Relaxed structures: Mg2SCl2

In Mg2SCl2, every Mg atom was replaced by Ca or Sr. Each began in the structure of Mg2SCl2, and the atoms and the lattice relaxed within its symmetry.

Mg2SCl2 (R-3m), relaxed in rev-vdW-DF2 (Quantum ESPRESSO):
{"group": "R-3m", "cell": {"a": 3.662, "c": 26.467}, "sites": [["Cl", "6c", 0, 0, 0.2246], ["Mg", "6c", 0, 0, 0.3906], ["S", "3a", 0, 0, 0]]}

Mg2SCl2 (R-3m), relaxed in r2SCAN+D4 (VASP):
{"group": "R-3m", "cell": {"a": 3.637, "c": 26.489}, "sites": [["Cl", "6c", 0, 0, 0.2255], ["Mg", "6c", 0, 0, 0.3902], ["S", "3a", 0, 0, 0]]}

Mg2SCl2 (R-3m), relaxed in LDA (SIESTA):
{"group": "R-3m", "cell": {"a": 3.615, "c": 25.437}, "sites": [["Cl", "6c", 0, 0, 0.2209], ["Mg", "6c", 0, 0, 0.3923], ["S", "3a", 0, 0, 0]]}

Ca2SCl2 (R-3m), relaxed in r2SCAN+D3(BJ) (VASP):
{"group": "R-3m", "cell": {"a": 4.042, "c": 27.064}, "sites": [["Ca", "6c", 0, 0, 0.3939], ["Cl", "6c", 0, 0, 0.2206], ["S", "3a", 0, 0, 0]]}

Ca2SCl2 (R-3m), relaxed in rev-vdW-DF2 (Quantum ESPRESSO):
{"group": "R-3m", "cell": {"a": 4.039, "c": 27.222}, "sites": [["Ca", "6c", 0, 0, 0.3935], ["Cl", "6c", 0, 0, 0.2211], ["S", "3a", 0, 0, 0]]}

Sr2SCl2 (R-3m), relaxed in r2SCAN+D3(BJ) (VASP):
{"group": "R-3m", "cell": {"a": 4.327, "c": 27.406}, "sites": [["Cl", "6c", 0, 0, 0.2183], ["S", "3a", 0, 0, 0], ["Sr", "6c", 0, 0, 0.3962]]}

Sr2SCl2 (R-3m), relaxed in rev-vdW-DF2 (Quantum ESPRESSO):
{"group": "R-3m", "cell": {"a": 4.323, "c": 27.516}, "sites": [["Cl", "6c", 0, 0, 0.2186], ["S", "3a", 0, 0, 0], ["Sr", "6c", 0, 0, 0.3959]]}

Sr2SCl2 (R-3m), relaxed in r2SCAN+D4 (VASP):
{"group": "R-3m", "cell": {"a": 4.336, "c": 27.691}, "sites": [["Cl", "6c", 0, 0, 0.2193], ["S", "3a", 0, 0, 0], ["Sr", "6c", 0, 0, 0.3957]]}

Sr2SCl2 (R-3m), relaxed in LDA (SIESTA):
{"group": "R-3m", "cell": {"a": 4.256, "c": 25.81}, "sites": [["Cl", "6c", 0, 0, 0.2135], ["S", "3a", 0, 0, 0], ["Sr", "6c", 0, 0, 0.3987]]}
